Relaxed structures: Nb5Te4

In Nb5Te4, one Nb atom in 15 (7-fold site) was replaced by As or Lu. All runs used one cell of 27 atoms, in which the atoms and the lattice relaxed.

As substituting for Nb (7-fold site) in Nb5Te4 (I4/m), 1 in 15, relaxed in r2SCAN (doubtful: the cells may differ in a second way, such as a distortion that only some of them made, so their differences needn't come from the stated change):
27
Lattice="-5.1423 -4.7921 6.3612 -5.3815 5.0406 -6.3612 5.3815 -5.0406 -6.3612" pbc="T T T"
Nb -0.033 -0.036 -12.599
Nb -0.903 -1.616 -10.564
Nb -1.851 1.091 -10.356
Te 0.683 -2.939 -8.482
Te -2.871 -0.779 -8.482
Nb -0.004 -0.009 -8.482
Nb -1.851 1.091 -6.608
Nb -0.903 -1.616 -6.399
Te -2.354 -4.239 -6.335
Te -4.447 2.27 -6.152
Te 0.934 -2.77 -4.45
Te -2.894 -0.547 -4.475
Nb -0.033 -0.036 -4.364
Nb -4.253 -3.204 -4.23
Nb -3.284 -5.892 -3.989
Te -2.328 -3.943 -2.12
Te -5.809 -1.862 -2.12
As -0.659 -1.115 -2.12
Nb -8.649 -0.946 -2.12
Nb -1.942 1.055 -2.12
Nb -3.284 -5.892 -0.252
Te -0.576 -7.088 -0.04
Nb -4.253 -3.204 -0.011
Te -2.894 -0.547 0.234
Te -2.354 -4.239 2.095
Te -5.958 -2.047 2.161
Nb -4.318 -3.405 4.241

As substituting for Nb (7-fold site) in Nb5Te4 (I4/m), 1 in 15, relaxed in PBEsol:
27
Lattice="-5.1653 -4.9149 5.729 -5.2824 5.0377 -5.729 5.2824 -5.0377 -5.729" pbc="T T T"
Nb -0.017 -0.012 -10.97
Te 0.555 -3.221 -7.639
Te -3.057 -0.671 -7.639
Nb -0.001 -0.042 -7.639
Nb -1.223 -1.937 -5.907
Nb -2.001 1.28 -5.93
Te -2.371 -4.464 -5.643
Te -4.649 2.143 -5.605
Nb -0.017 -0.012 -4.307
Te -2.865 -0.549 -3.972
Te 0.634 -2.894 -3.944
Nb -4.036 -3.094 -3.691
Nb 3.282 -3.758 -3.618
Nb -6.505 3.101 -3.642
Nb -3.211 -6.282 -3.536
Te -2.132 -4.205 -1.91
Te -5.797 -1.828 -1.91
Nb -8.492 -1.327 -1.91
As -0.417 -0.59 -1.91
Nb -2.046 1.298 -1.91
Nb -3.211 -6.282 -0.283
Nb -4.036 -3.094 -0.128
Te -0.532 -7.105 0.031
Te -2.865 -0.549 0.153
Te -2.371 -4.464 1.823
Te -5.815 -2.068 1.878
Nb -4.069 -3.314 3.819

As substituting for Nb (7-fold site) in Nb5Te4 (I4/m), 1 in 15, relaxed in HSE06 (doubtful: the cells may differ in a second way, such as a distortion that only some of them made, so their differences needn't come from the stated change):
27
Lattice="-5.1141 -4.7471 6.3199 -5.3472 4.9882 -6.3199 5.3472 -4.9882 -6.3199" pbc="T T T"
Nb -0.035 -0.032 -12.511
Nb -0.894 -1.61 -10.494
Nb -1.846 1.099 -10.276
Te 0.658 -2.931 -8.427
Te -2.853 -0.77 -8.427
Nb -0.006 -0.006 -8.427
Nb -1.846 1.099 -6.577
Nb -0.894 -1.61 -6.359
Te -2.341 -4.217 -6.297
Te -4.432 2.245 -6.105
Te 0.916 -2.743 -4.428
Te -2.873 -0.525 -4.45
Nb -0.035 -0.032 -4.342
Nb -4.23 -3.168 -4.209
Nb -3.266 -5.853 -3.949
Te -2.315 -3.907 -2.107
Te -5.753 -1.83 -2.107
As -0.658 -1.11 -2.107
Nb -8.596 -0.959 -2.107
Nb -1.937 1.045 -2.107
Nb -3.266 -5.853 -0.264
Te -0.564 -7.008 -0.042
Nb -4.23 -3.168 -0.004
Te -2.873 -0.525 0.237
Te -2.341 -4.217 2.084
Te -5.911 -2.02 2.148
Nb -4.296 -3.372 4.213

Lu substituting for Nb (7-fold site) in Nb5Te4 (I4/m), 1 in 15, relaxed in r2SCAN (doubtful: the cells may differ in a second way, such as a distortion that only some of them made, so their differences needn't come from the stated change):
27
Lattice="-5.1416 -5.3272 6.1617 -5.0012 5.1854 -6.1617 5.0012 -5.1854 -6.1617" pbc="T T T"
Nb -1.659 0.921 -10.241
Te 0.671 -2.891 -8.216
Te -2.83 -0.806 -8.216
Nb 0 -0.051 -8.216
Nb -1.659 0.921 -6.19
Te -4.266 2.361 -6.208
Nb -5.134 -5.287 -6.135
Te -2.309 -4.496 -6.109
Nb -1.032 -1.778 -6.071
Nb -6.033 3.407 -4.199
Nb -3.51 -6.355 -4.149
Te 0.736 -2.824 -4.062
Te -2.882 -0.685 -4.105
Nb -4.048 -3.505 -3.9
Nb 0.887 -8.7 -2.054
Te -2.245 -4.822 -2.054
Te -5.894 -2.446 -2.054
Lu -1.307 -2.102 -2.054
Nb -8.44 -0.95 -2.054
Nb -1.589 1.093 -2.054
Nb -4.048 -3.505 -0.207
Nb -3.51 -6.355 0.041
Te -2.882 -0.685 -0.002
Te -0.78 -7.629 0.088
Nb -5.134 -5.287 2.027
Te -2.309 -4.496 2.001
Te -5.781 -2.444 1.966

Lu substituting for Nb (7-fold site) in Nb5Te4 (I4/m), 1 in 15, relaxed in PBEsol:
27
Lattice="-5.1657 -5.1563 5.5083 -5.1381 5.1286 -5.5083 5.1381 -5.1286 -5.5083" pbc="T T T"
Te 0.622 -2.954 -7.344
Te -2.955 -0.605 -7.344
Nb -5.159 -5.14 -5.471
Te -2.203 -4.549 -5.523
Nb -1.248 -1.937 -5.543
Nb -1.909 1.268 -5.548
Te -4.52 2.2 -5.5
Nb -3.253 -6.407 -3.691
Nb -3.925 -3.262 -3.733
Te 0.618 -2.929 -3.68
Te -2.954 -0.576 -3.747
Nb 3.229 -3.861 -3.633
Nb -6.387 3.191 -3.638
Nb 1.222 -8.347 -1.836
Nb -5.158 -5.159 -1.836
Te -2.255 -4.601 -1.836
Te -5.719 -2.202 -1.836
Lu -1.351 -1.969 -1.836
Nb -8.335 -1.291 -1.836
Nb -1.93 1.252 -1.836
Te -0.643 -7.332 -0.004
Nb -3.253 -6.407 0.019
Nb -3.925 -3.262 0.06
Te -2.954 -0.576 0.074
Nb -5.159 -5.14 1.799
Te -5.781 -2.204 1.84
Te -2.203 -4.549 1.851

Lu substituting for Nb (7-fold site) in Nb5Te4 (I4/m), 1 in 15, relaxed in HSE06 (doubtful: the cells may differ in a second way, such as a distortion that only some of them made, so their differences needn't come from the stated change):
27
Lattice="-5.0979 -5.3043 6.1379 -4.9497 5.1545 -6.1379 4.9497 -5.1545 -6.1379" pbc="T T T"
Nb -1.639 0.902 -10.199
Te 0.636 -2.874 -8.184
Te -2.799 -0.804 -8.184
Nb 0.002 -0.053 -8.184
Nb -1.639 0.902 -6.168
Te -4.22 2.353 -6.192
Nb -5.089 -5.261 -6.115
Te -2.289 -4.483 -6.078
Nb -1.032 -1.768 -6.03
Nb -5.982 3.386 -4.2
Nb -3.494 -6.336 -4.137
Te -2.869 -0.655 -4.083
Te 0.73 -2.802 -4.038
Nb -3.996 -3.483 -3.861
Nb 0.877 -8.653 -2.046
Te -2.218 -4.842 -2.046
Te -5.837 -2.439 -2.046
Lu -1.327 -2.116 -2.046
Nb -8.348 -0.938 -2.046
Nb -1.571 1.108 -2.046
Nb -3.996 -3.483 -0.231
Nb -3.494 -6.336 0.045
Te -2.869 -0.655 -0.009
Te -0.764 -7.594 0.096
Nb -5.089 -5.261 2.023
Te -2.289 -4.483 1.986
Te -5.714 -2.44 1.95
